Monoclinic MnPtSe4 from first principles

This crystal was derived from MnPdO4 (C2/m) by replacing Pd by Pt, then replacing O by Se.

We optimised the atoms and lattice with plane-wave r2SCAN+rVV10 in VASP, keeping the symmetry. For comparison we relaxed it with rev-vdW-DF2 (VASP) and BEEF-vdW (VASP).

Computing times, on virtual CPUs of a shared AMD EPYC server
Method | k-points | One run
r2SCAN+rVV10 (VASP) | 8×5×8 | not given
rev-vdW-DF2 (VASP) | 8×5×8 | not given
BEEF-vdW (VASP) | 8×5×8 | not given
LAK (VASP) | 8×5×8 | not given
HSE06 (VASP) | 5×3×5 | not given
PBEsol+DMFT (w2dynamics) | 10×6×10 | 13 min on 8 CPUs
One run is the wall time to compute the 6-atom cell from scratch, at fixed geometry with those k-points, plus any analysis of its bands, orbitals and charges, which differs between methods. DMFT's k-points and times are for primitive cells, which can have fewer atoms, and one run covers its bands and all the iterations of its loop.

The formation energy's elemental references include antiferromagnetic fcc Mn. BEEF-vdW is a GGA with nonlocal correlation for dispersion forces, fitted with surface chemistry in mind. The spins were started parallel, and another order may lie lower.

The crystal is monoclinic (C2/m). Its primitive cell in POSCAR format:
MnPtSe4
1.0
0 3.6715 0
-2.9416 0 5.5868
6.3513 -1.8357 -0.2627
Se Mn Pt
4 1 1
Direct
0.1229 0.7904 0.2457
0.8771 0.2096 0.7543
0.376 0.7104 0.752
0.624 0.2896 0.248
0 0 0
0.5 0.5 0

Property | Method and value
Formation energy (eV/atom) | r2SCAN+rVV10 gives −0.540, rev-vdW-DF2 gives −0.385, BEEF-vdW gives −0.386
Spin moment per atom (μB) | r2SCAN+rVV10 gives 0.52, rev-vdW-DF2 gives 0.45, BEEF-vdW gives 0.50
Volume per atom (Å³) | r2SCAN+rVV10 gives 21.24, rev-vdW-DF2 gives 20.43, BEEF-vdW gives 24.38
Bulk modulus (GPa) | r2SCAN+rVV10 gives 38, rev-vdW-DF2 gives 49, BEEF-vdW gives 18
Shear modulus (GPa) | r2SCAN+rVV10 gives 21, rev-vdW-DF2 gives 28, BEEF-vdW gives 11
Highest TO phonon at Γ (cm⁻¹) | BEEF-vdW gives 253

It has no band gap in r2SCAN+rVV10. The hybrid PBE0 in the program VASP has no result, as it ends with partly filled bands, in which exact exchange at long range can trap a run. Dynamical mean-field theory (PBEsol+DMFT in w2dynamics; U = 6.8 eV and J = 0.76 eV on Mn d; a static U of 3 eV on Se p) describes the paramagnet at 600 K. Such results depend on U and J, and some true Mott insulators stay metals. The paramagnet is a bad metal, in which d electrons of Mn scatter too strongly to form quasiparticles, so it has no mass enhancement. It has unscreened d moments of up to 3.6 μB.

At 0 K, BEEF-vdW finds no imaginary vibration at the zone centre.